Relaxed structures: YCrO4F

One point defect at a time was put into YCrO4F: O vacancy (site 1 of 3); Cr vacancy. The perfect cell has 28 atoms. Its lattice was held, and the atoms relaxed.

A neutral O vacancy (site 1 of 3) in YCrO4F (C2/m), 28-atom cell, spin-polarized, relaxed in HSE06:
27
Lattice="0 -7.1494 0 -2.7034 3.5747 -6.3515 9.2081 0 0.0025" pbc="T T T"
Y -0.985 -3.575 -5.876
Y 3.585 0 -5.738
O 3.316 -2.292 -5.353
O 3.316 2.292 -5.353
O -1.119 -1.314 -5.342
O -1.119 1.314 -5.342
F 6.16 -3.575 -5.169
F 1.448 0 -5.223
O 5.827 0 -4.843
O 1.025 -3.575 -4.702
Cr 2.641 -3.575 -4.574
Cr -1.806 0 -4.588
O 3.448 0 -3.363
O 3.076 -3.575 -3.051
O 7.687 0 -3.027
Cr 3.775 0 -1.813
O 0.89 -3.575 -1.61
O 5.347 0 -1.577
Cr 8.495 -3.575 -1.469
F 5.056 -3.575 -1.188
F 0.418 0 -1.208
O 3.072 -5.867 -1.032
O 3.072 -1.283 -1.032
O 7.595 -4.908 -0.897
O 7.595 -2.241 -0.897
Y 2.953 -3.575 -0.676
Y 7.49 0 -0.599

A neutral O vacancy (site 1 of 3) in YCrO4F (C2/m), 28-atom cell, spin-polarized, relaxed in PBEsol:
27
Lattice="0 -7.1395 0 -2.6954 3.5697 -6.3111 9.1867 0 -0.0001" pbc="T T T"
Y -0.985 -3.57 -5.839
Y 3.58 0 -5.702
O 3.345 -2.275 -5.327
O -1.098 -1.323 -5.31
O -1.098 1.323 -5.31
O 3.345 2.275 -5.327
F 1.455 0 -5.158
F 6.148 -3.57 -5.127
O 5.787 0 -4.873
O 1.018 -3.57 -4.689
Cr -1.81 0 -4.562
Cr 2.65 -3.57 -4.544
O 3.459 0 -3.369
O 3.059 -3.57 -2.992
O 7.631 0 -2.976
Cr 3.769 0 -1.794
O 0.882 -3.57 -1.579
Cr 8.454 -3.57 -1.505
O 5.358 0 -1.529
F 5.042 -3.57 -1.182
F 0.413 0 -1.213
O 3.051 -5.845 -1.015
O 3.051 -1.295 -1.015
O 7.572 -4.904 -0.935
O 7.572 -2.235 -0.935
Y 2.946 -3.57 -0.64
Y 7.474 0 -0.584

A neutral O vacancy (site 1 of 3) in YCrO4F (C2/m), 28-atom cell, spin-polarized, relaxed in r2SCAN:
27
Lattice="0 -7.1552 0 -2.7023 3.5776 -6.348 9.2069 0 0.0014" pbc="T T T"
Y -0.988 -3.578 -5.857
Y 3.589 0 -5.73
O 3.323 -2.287 -5.364
O 3.323 2.287 -5.364
O -1.125 -1.32 -5.343
O -1.125 1.32 -5.343
F 6.146 -3.578 -5.16
F 1.444 0 -5.205
O 5.797 0 -4.831
O 1.016 -3.578 -4.685
Cr 2.648 -3.578 -4.569
Cr -1.816 0 -4.579
O 3.424 0 -3.373
O 3.097 -3.578 -3.033
O 7.695 0 -3.005
Cr 3.776 0 -1.811
O 0.893 -3.578 -1.613
O 5.367 0 -1.59
Cr 8.481 -3.578 -1.519
F 5.062 -3.578 -1.188
F 0.431 0 -1.211
O 3.077 -5.864 -1.015
O 3.077 -1.291 -1.015
O 7.602 -4.912 -0.916
O 7.602 -2.243 -0.916
Y 2.951 -3.578 -0.668
Y 7.492 0 -0.606

A neutral Cr vacancy in YCrO4F (C2/m), 28-atom cell, relaxed in HSE06:
27
Lattice="0 -7.1494 0 -2.7034 3.5747 -6.3515 9.2081 0 0.0025" pbc="T T T"
Y -0.993 -3.57 -5.884
Y 3.682 0.004 -5.801
O -1.128 -1.291 -5.457
O -1.128 1.3 -5.457
O 3.405 -2.292 -5.357
O 3.405 2.301 -5.357
F 1.494 0.004 -5.265
F 6.154 -3.57 -5.215
O 1.092 -3.57 -4.89
O 5.843 0.004 -4.78
Cr 2.677 -3.57 -4.614
Cr -1.791 0.004 -4.636
O 3.478 0.004 -3.391
O 7.78 0.004 -3.09
O 2.894 -3.57 -3.029
Cr 3.784 0.004 -1.841
O -0.596 -4.328 -1.706
O -0.596 -2.813 -1.706
O 5.358 0.004 -1.586
F 5.046 -3.57 -1.219
F 0.448 0.004 -1.241
O 3.067 -5.852 -1.082
O 3.067 -1.289 -1.082
O 7.672 -4.847 -0.849
O 7.672 -2.294 -0.849
Y 2.988 -3.57 -0.662
Y 7.535 0.004 -0.667

A neutral Cr vacancy in YCrO4F (C2/m), 28-atom cell, relaxed in PBEsol:
27
Lattice="0 -7.1395 0 -2.6954 3.5697 -6.3111 9.1867 0 -0.0001" pbc="T T T"
Y -0.987 -3.565 -5.858
Y 3.657 0.004 -5.732
O 3.432 -2.275 -5.353
O -1.114 -1.303 -5.417
O -1.114 1.312 -5.417
O 3.432 2.283 -5.353
F 6.147 -3.565 -5.165
F 1.486 0.004 -5.197
O 1.081 -3.565 -4.878
O 5.797 0.004 -4.811
Cr 2.686 -3.565 -4.589
Cr -1.797 0.004 -4.601
O 3.479 0.004 -3.401
O 2.89 -3.565 -2.978
O 7.712 0.004 -3.023
Cr 3.776 0.004 -1.823
O -0.571 -4.377 -1.715
O -0.571 -2.754 -1.715
O 5.369 0.004 -1.546
F 5.039 -3.565 -1.2
F 0.426 0.004 -1.242
O 3.043 -5.83 -1.064
O 3.043 -1.3 -1.064
O 7.661 -4.829 -0.891
O 7.661 -2.302 -0.891
Y 2.98 -3.565 -0.638
Y 7.498 0.004 -0.633

A neutral Cr vacancy in YCrO4F (C2/m), 28-atom cell, relaxed in r2SCAN:
27
Lattice="0 -7.1552 0 -2.7023 3.5776 -6.348 9.2069 0 0.0014" pbc="T T T"
Y -1.001 -3.573 -5.873
Y 3.67 0.004 -5.784
O 3.411 -2.285 -5.388
O -1.14 -1.3 -5.448
O -1.14 1.309 -5.448
O 3.411 2.294 -5.388
F 1.477 0.004 -5.254
F 6.138 -3.573 -5.202
O 1.076 -3.573 -4.887
O 5.806 0.004 -4.782
Cr 2.68 -3.573 -4.621
Cr -1.808 0.004 -4.622
O 3.449 0.004 -3.412
O 7.764 0.004 -3.058
O 2.907 -3.573 -3.019
Cr 3.775 0.004 -1.846
O -0.521 -4.376 -1.685
O -0.521 -2.77 -1.685
O 5.369 0.004 -1.598
F 5.048 -3.573 -1.217
F 0.443 0.004 -1.243
O 3.058 -5.85 -1.073
O 3.058 -1.297 -1.073
O 7.703 -4.848 -0.871
O 7.703 -2.299 -0.871
Y 2.971 -3.573 -0.665
Y 7.519 0.004 -0.665
